Relaxed structures: YScAl2N4

Biaxial strain was applied to YScAl2N4 in the (010) plane. Positive strain is tensile. Indices refer to the conventional cell of the ordered crystal (C2/m). On the hexagonal axes of the simpler crystal in which Sc and Y aren't told apart, (010) is of the type {11-20}. The atoms and the rest of the lattice relaxed, so that the only stress is the imposed one.

YScAl2N4 (C2/m), -1.2% biaxial strain in the (010) plane, relaxed in r2SCAN:
{"group": "C2/m", "cell": {"a": 10.053, "b": 3.104, "c": 5.465, "beta": 98.81}, "sites": [["Al", "4i", 0.2446, 0.5, 0.7348], ["N", "4i", 0.136, 0.5, 0.3863], ["N", "4i", 0.14, 0, 0.8593], ["Sc", "2c", 0, 0, 0.5], ["Y", "2b", 0, 0.5, 0]]}

YScAl2N4 (C2/m), -1.2% biaxial strain in the (010) plane, relaxed in PBEsol:
{"group": "C2/m", "cell": {"a": 10.021, "b": 3.118, "c": 5.391, "beta": 99.62}, "sites": [["Al", "4i", 0.2465, 0.5, 0.7405], ["N", "4i", 0.1353, 0.5, 0.3888], ["N", "4i", 0.1403, 0, 0.8657], ["Sc", "2c", 0, 0, 0.5], ["Y", "2b", 0, 0.5, 0]]}

YScAl2N4 (C2/m), +1.2% biaxial strain in the (010) plane, relaxed in r2SCAN (doubtful: two programs disagree under PBEsol):
{"group": "C2/m", "cell": {"a": 10.297, "b": 3.067, "c": 5.598, "beta": 98.81}, "sites": [["Al", "4i", 0.241, 0.5, 0.7257], ["N", "4i", 0.1366, 0.5, 0.3821], ["N", "4i", 0.1375, 0, 0.8483], ["Sc", "2c", 0, 0, 0.5], ["Y", "2b", 0, 0.5, 0]]}

YScAl2N4 (C2/m), +1.2% biaxial strain in the (010) plane, relaxed in PBEsol (doubtful: two programs disagree under PBEsol):
{"group": "C2/m", "cell": {"a": 10.265, "b": 3.077, "c": 5.522, "beta": 99.62}, "sites": [["Al", "4i", 0.2441, 0.5, 0.7347], ["N", "4i", 0.1354, 0.5, 0.3848], ["N", "4i", 0.1389, 0, 0.8578], ["Sc", "2c", 0, 0, 0.5], ["Y", "2b", 0, 0.5, 0]]}

YScAl2N4 (C2/m), +2.4% biaxial strain in the (010) plane, relaxed in r2SCAN:
{"group": "C2/m", "cell": {"a": 10.42, "b": 3.052, "c": 5.664, "beta": 98.81}, "sites": [["Al", "4i", 0.2389, 0.5, 0.7205], ["N", "4i", 0.1358, 0, 0.8422], ["N", "4i", 0.1372, 0.5, 0.3801], ["Sc", "2c", 0, 0, 0.5], ["Y", "2b", 0, 0.5, 0]]}

YScAl2N4 (C2/m), +2.4% biaxial strain in the (010) plane, relaxed in PBEsol:
{"group": "C2/m", "cell": {"a": 10.386, "b": 3.06, "c": 5.587, "beta": 99.62}, "sites": [["Al", "4i", 0.2424, 0.5, 0.7305], ["N", "4i", 0.1357, 0.5, 0.3828], ["N", "4i", 0.1377, 0, 0.8526], ["Sc", "2c", 0, 0, 0.5], ["Y", "2b", 0, 0.5, 0]]}

YScAl2N4 (C2/m), +2.4% biaxial strain in the (010) plane, other dimensions held, relaxed in r2SCAN:
{"group": "C2/m", "cell": {"a": 10.42, "b": 3.084, "c": 5.664, "beta": 98.81}, "sites": [["Al", "4i", 0.2387, 0.5, 0.7205], ["N", "4i", 0.1357, 0, 0.8429], ["N", "4i", 0.1371, 0.5, 0.381], ["Sc", "2c", 0, 0, 0.5], ["Y", "2b", 0, 0.5, 0]]}

YScAl2N4 (C2/m), +2.4% biaxial strain in the (010) plane, other dimensions held, relaxed in PBEsol:
{"group": "C2/m", "cell": {"a": 10.386, "b": 3.097, "c": 5.587, "beta": 99.62}, "sites": [["Al", "4i", 0.2423, 0.5, 0.7308], ["N", "4i", 0.1356, 0.5, 0.3839], ["N", "4i", 0.1375, 0, 0.8538], ["Sc", "2c", 0, 0, 0.5], ["Y", "2b", 0, 0.5, 0]]}
